Mg2PtZn (P4/mmm)

Mg2PtZn was modelled from Li2PtZn (P4/mmm; itself made from AuCd by substitution) by replacing Li by Mg.

Method
The geometry is from PBEsol (VASP, 520 eV cutoff) under symmetry constraints. Values from the machine-learned potential SevenNet-l3i5 follow a separate relaxation.

Computing times, on virtual CPUs of a shared server
Method | k-points | One run
PBEsol (VASP) | 11×11×7 | 40 s on 1 CPU
SevenNet-l3i5 | n/a | under 1 s on 1 CPU
One run is the wall time to compute the 4-atom cell from scratch, at fixed geometry with those k-points, plus any analysis of its bands, orbitals and charges, which differs between methods.

The cell's proportions changed by 22% as it relaxed. A machine-learned potential finds that this structure, once disturbed, distorts and gains at least 26 meV per atom. The density of states is a broadened average over interpolated bands, and can be 20% or more from the value at the Fermi level itself. In a related crystal, the mean Fermi velocity still moved on a denser k-mesh. The Fermi velocity is from interpolated bands, which at times puts it 10 to 20% too low.

Structure
data_Mg2PtZn
_symmetry_space_group_name_H-M 'P4/mmm'
_symmetry_Int_Tables_number 123
_cell_length_a 3.195
_cell_length_b 3.195
_cell_length_c 6.356
_cell_angle_alpha 90
_cell_angle_beta 90
_cell_angle_gamma 90
loop_
_atom_site_label
_atom_site_fract_x
_atom_site_fract_y
_atom_site_fract_z
Mg1 0 0 0.2359
Zn1 0.5 0.5 0.5
Pt1 0.5 0.5 0

Properties
Property | PBEsol | SevenNet-l3i5
Formation energy (eV/atom) | −0.468 | −0.530
Volume per atom (Å³) | 16.22 | 16.91
Bulk modulus (GPa) | n/a | 85
Density of states at E_F (states/eV per atom) | 0.29 | n/a
Mean Fermi velocity (10⁵ m/s) | 9.3 | n/a

It has no band gap in PBEsol.

Stability
At 0 K, SevenNet-l3i5 finds it unstable, with imaginary vibration in a supercell of 16 atoms (down to 51i cm⁻¹).